Monoclinic Al3GaB2P6 from first principles

This crystal was modelled from Ga2BP3 (Pm; itself made from GaP by substitution) by replacing 75% of the Ga by Al in an ordered pattern.

The geometry is from PBE (VASP, 520 eV cutoff) under symmetry constraints. Single-point runs followed with the hybrid HSE06@PBE (GPAW). Values from the machine-learned potential SevenNet-0+D3(BJ) follow a separate relaxation.

Computing times, on virtual CPUs of a shared server
Method | k-points | One run
PBE (VASP) | 4×7×3 | not given
HSE06@PBE (GPAW) | 2×4×2 | 70 s on 2 CPUs
SevenNet-0+D3(BJ) | n/a | under 1 s on 1 CPU
One run is the wall time to compute the 12-atom cell from scratch, at fixed geometry with those k-points, plus any analysis of its bands, orbitals and charges, which differs between methods.

The formation energy's elemental references include orthorhombic P. In PBE, the conduction edge lies off the points of symmetry and was only roughly located, which at times puts the electron mass 10% or more off.

The crystal is monoclinic (Pm). Its primitive cell in extended XYZ format, in Å:
12
Lattice="-6.4355 0 -0.0849 0 -3.6348 0 0.1201 0 9.0107" pbc="T T T"
B -0.082 0 0.016
B -2.02 0 2.928
P -3.137 -1.817 6.783
P 0.031 0 6.993
P -1.137 -1.817 3.627
P -1.947 0 0.901
P -3.981 0 3.536
P -5.583 -1.817 0.505
Al -3.23 -1.817 0.086
Al -5.298 -1.817 2.821
Al -1.005 -1.817 5.992
Ga -4.25 0 5.935

Property | Method and value
Band gap (eV) | PBE gives 0.89, HSE06@PBE gives 1.64
Formation energy (eV/atom) | PBE gives −0.316, SevenNet-0+D3(BJ) gives −0.316
Volume per atom (Å³) | PBE gives 17.56, SevenNet-0+D3(BJ) gives 16.97
Bulk modulus (GPa) | SevenNet-0+D3(BJ) gives 100
Harmonic-mean electron mass (m_e) | PBE gives 0.402
Harmonic-mean hole mass (m_e) | PBE gives 0.31

In PBE the gap is nearly direct; the valence edge is mainly P p; the conduction edge is mainly B p and P s.

At 0 K, SevenNet-0+D3(BJ) finds no imaginary vibration in a supercell of 48 atoms. Its PBE energy of mixing from Ga2BP3 and Al2BP3 in the Pm structure is +4 meV/atom.